Tetragonal Sc3Ni2Hg from first principles

This crystal was modelled from Sc3Cu2Zn (P4/mmm) by replacing Zn by Hg, then replacing Cu by Ni.

How was it computed?
The DFT code relaxed the cell in r2SCAN, with the DFT code's soft PAW datasets, plane waves to 500 eV, Gaussian smearing of 0.1 eV. A copy was also relaxed with the hybrid HSE06 and PBEsol.

Computing times, on virtual CPUs of a shared AMD EPYC server
Method | k-points | One run
r2SCAN | 11×11×4 | 40 s on 1 CPU
PBEsol | 11×11×4 | 35 s on 1 CPU
r2SCAN (second run) | 11×11×4 | 30 s on 1 CPU
HSE12s | 9×9×3 | 33 s on 4 CPUs
HSE06 | 9×9×3 | 33 s on 4 CPUs
PBEsol+DMFT (w2dynamics) | 14×14×4 | not given
One run is the wall time to compute the 6-atom cell from scratch, at fixed geometry with those k-points, plus any analysis of its bands, orbitals and charges, which differs between methods. DMFT's k-points and times are for primitive cells, which can have fewer atoms, and one run covers its bands and all the iterations of its loop.

The properties listed below are for a state with no moment on Ni. HSE06 tends to make a metal's bands too wide and its moments too large, so a GGA is often nearer to measurement. The density of states is a broadened average over interpolated bands, and can be 20% or more from the value at the Fermi level itself.

Where are the atoms?
The crystal is tetragonal (P4/mmm). Its primitive cell in JSON:
{"lattice_angstrom": [[3.1789, 0.0, 0.0], [0.0, 3.1789, 0.0], [0.0, 0.0, 10.371]], "species": ["Sc", "Sc", "Sc", "Ni", "Ni", "Hg"], "fractional": [[0.0, 0.0, 0.0], [0.0, 0.0, 0.3013], [0.0, 0.0, 0.6987], [0.5, 0.5, 0.1534], [0.5, 0.5, 0.8466], [0.5, 0.5, 0.5]]}

What does the calculation predict?
Property | r2SCAN | HSE06 | PBEsol
Formation energy (eV/atom) | −0.489 | −0.508 | −0.511
Volume per atom (Å³) | 17.47 | 17.61 | 17.05
Bulk modulus (GPa) | n/a | n/a | 106
Density of states at E_F (states/eV per atom) | 0.64 | 0.53 | 0.69
Shear modulus (GPa) | n/a | n/a | 45
Debye temperature from elasticity (K) | n/a | n/a | 321

It has no band gap in r2SCAN, and the states at the Fermi level are mainly Sc d and Ni d. It has none in HSE12s or HSE06 either. Dynamical mean-field theory (PBEsol+DMFT in w2dynamics; U = 8.5 eV and J = 0.93 eV on Ni d) describes the paramagnet at 600 K. Such results depend on U and J. The paramagnet is a Fermi liquid. It has a mass enhancement of 1.1 and no large unscreened d moment.

What is known of its stability?
At 0 K, PBEsol finds no imaginary vibration at the zone centre.